Relaxed structures: SnCl2

The amount of Bi in SnCl2 was varied, by putting it in place of one Sn atom in cells of 24 and 12 atoms. In each cell the atoms and the lattice relaxed.

SnCl2 (Pnma), relaxed in r2SCAN+rVV10 (VASP):
{"group": "Pnma", "cell": {"a": 7.801, "b": 4.326, "c": 9.266}, "sites": [["Cl", "4c", 0.0228, 0.25, 0.6529], ["Cl", "4c", 0.1429, 0.25, 0.0774], ["Sn", "4c", 0.2308, 0.25, 0.4278]]}

SnCl2 (Pnma), relaxed in LDA (CP2K):
{"group": "Pnma", "cell": {"a": 7.463, "b": 4.319, "c": 8.912}, "sites": [["Cl", "4c", 0.0217, 0.25, 0.6601], ["Cl", "4c", 0.1418, 0.25, 0.0778], ["Sn", "4c", 0.234, 0.25, 0.4138]]}

Bi substituting for Sn in SnCl2 (Pnma), 12.5% Bi, spin-polarized, relaxed in r2SCAN+rVV10 (VASP):
24
Lattice="0 -8.8826 0 7.8867 -4.4413 0.0574 0.0741 4.4413 9.2352" pbc="T T T"
Sn 5.698 -7.866 0.659
Cl 1.116 -7.779 0.718
Cl 1.116 -3.324 0.718
Sn 5.698 -3.238 0.659
Cl 3.716 -9.993 1.379
Cl 3.755 -5.552 1.51
Cl 0.069 -1.11 3.163
Cl 0.031 -5.552 3.302
Cl 5.143 -8.092 3.967
Sn 1.832 -7.876 3.987
Sn 1.832 -3.227 3.987
Cl 5.143 -3.011 3.967
Bi 5.611 -5.552 4.723
Cl 2.995 -5.552 5.391
Cl 2.76 -1.11 5.417
Sn 6.389 -1.11 5.528
Cl 0.29 -3.39 6.066
Cl 0.29 1.169 6.066
Cl 4.19 -3.209 7.851
Cl 4.19 0.988 7.851
Cl 6.731 -5.552 8.532
Sn 1.973 -5.552 8.64
Sn 2.303 -1.11 8.613
Cl 6.884 -1.11 8.702

Bi substituting for Sn in SnCl2 (Pnma), 12.5% Bi, spin-polarized, relaxed in rev-vdW-DF2 (VASP):
24
Lattice="0 -8.9634 0 7.8181 -4.4817 0.0594 0.0761 4.4817 9.1929" pbc="T T T"
Sn 5.675 -7.928 0.693
Cl 1.103 -7.849 0.734
Cl 1.103 -3.355 0.734
Sn 5.675 -3.276 0.693
Cl 3.709 -10.084 1.425
Cl 3.757 -5.602 1.524
Cl 0.052 -1.12 3.114
Cl 0.037 -5.602 3.255
Cl 5.088 -8.132 3.93
Sn 1.831 -7.925 3.928
Sn 1.831 -3.279 3.928
Cl 5.088 -3.072 3.93
Bi 5.592 -5.602 4.746
Cl 2.942 -5.602 5.385
Cl 2.733 -1.12 5.406
Sn 6.312 -1.12 5.547
Cl 0.257 -3.429 6.051
Cl 0.257 1.188 6.051
Cl 4.125 -3.278 7.802
Cl 4.125 1.037 7.802
Cl 6.713 -5.602 8.499
Sn 2.25 -1.12 8.542
Sn 2.021 -5.602 8.563
Cl 6.818 -1.12 8.628

Bi substituting for Sn in SnCl2 (Pnma), 12.5% Bi, spin-polarized, relaxed in LDA (CP2K):
24
Lattice="0 -8.8167 0 7.5385 -4.4084 0.0015 0.0078 4.4084 8.9079" pbc="T T T"
Sn 5.495 -7.787 0.695
Cl 1.051 -7.71 0.705
Cl 1.051 -3.311 0.705
Sn 5.495 -3.234 0.695
Cl 3.574 -9.919 1.417
Cl 3.625 -5.51 1.478
Cl 0.022 -1.102 2.948
Cl 7.512 -9.919 3.113
Sn 1.765 -7.769 3.731
Sn 1.765 -3.252 3.731
Cl 4.86 -7.976 3.77
Cl 4.86 -3.045 3.77
Bi 5.44 -5.51 4.665
Cl 2.787 -5.51 5.213
Cl 2.641 -1.102 5.208
Sn 5.993 -1.102 5.368
Cl 0.207 -3.352 5.879
Cl 0.207 1.147 5.879
Cl 3.894 -3.256 7.514
Cl 3.894 1.052 7.514
Sn 1.929 -5.51 8.218
Cl 6.415 -5.51 8.182
Sn 2.041 -1.102 8.203
Cl 6.494 -1.102 8.31

Bi substituting for Sn in SnCl2 (Pnma), 25% Bi, relaxed in r2SCAN+rVV10 (VASP):
12
Lattice="0 -4.5951 0 -7.6622 0 -0.0633 -0.111 0 -9.2333" pbc="T T T"
Sn -2.152 -3.446 -8.694
Cl -6.659 -3.446 -8.582
Cl -4.099 -1.149 -7.821
Cl -7.643 -1.149 -6.039
Cl -2.687 -3.446 -5.39
Sn -6.061 -3.446 -5.288
Bi -2.182 -1.149 -4.198
Cl -4.897 -1.149 -3.828
Cl -7.566 -3.446 -3.264
Cl -3.652 -3.446 -1.478
Sn -5.64 -1.149 -0.622
Cl -1.062 -1.149 -0.639

Bi substituting for Sn in SnCl2 (Pnma), 25% Bi, relaxed in rev-vdW-DF2 (VASP):
12
Lattice="0 -4.6159 0 -7.6278 0 -0.1897 -0.2629 0 -9.2363" pbc="T T T"
Sn -2.265 -3.462 -8.716
Cl -6.772 -3.462 -8.646
Cl -4.174 -1.154 -7.849
Cl -7.691 -1.154 -6.186
Sn -6.106 -3.462 -5.431
Cl -2.783 -3.462 -5.446
Bi -2.248 -1.154 -4.201
Cl -5.006 -1.154 -3.87
Cl -7.717 -3.462 -3.431
Cl -3.639 -3.462 -1.562
Sn -5.57 -1.154 -0.722
Cl -1.002 -1.154 -0.686

Bi substituting for Sn in SnCl2 (Pnma), 25% Bi, relaxed in LDA (CP2K):
12
Lattice="0 -4.523 0 -7.4298 0 -0.3571 -0.4641 0 -8.9521" pbc="T T T"
Cl -6.801 -3.392 -8.502
Sn -2.371 -3.392 -8.468
Cl -4.231 -1.131 -7.631
Cl -7.598 -1.131 -6.196
Sn -6.04 -3.392 -5.476
Cl -2.852 -3.392 -5.338
Bi -2.312 -1.131 -4.02
Cl -5.075 -1.131 -3.838
Cl -0.285 -3.392 -3.171
Cl -3.517 -3.392 -1.654
Sn -5.365 -1.131 -0.835
Cl -0.916 -1.131 -0.727
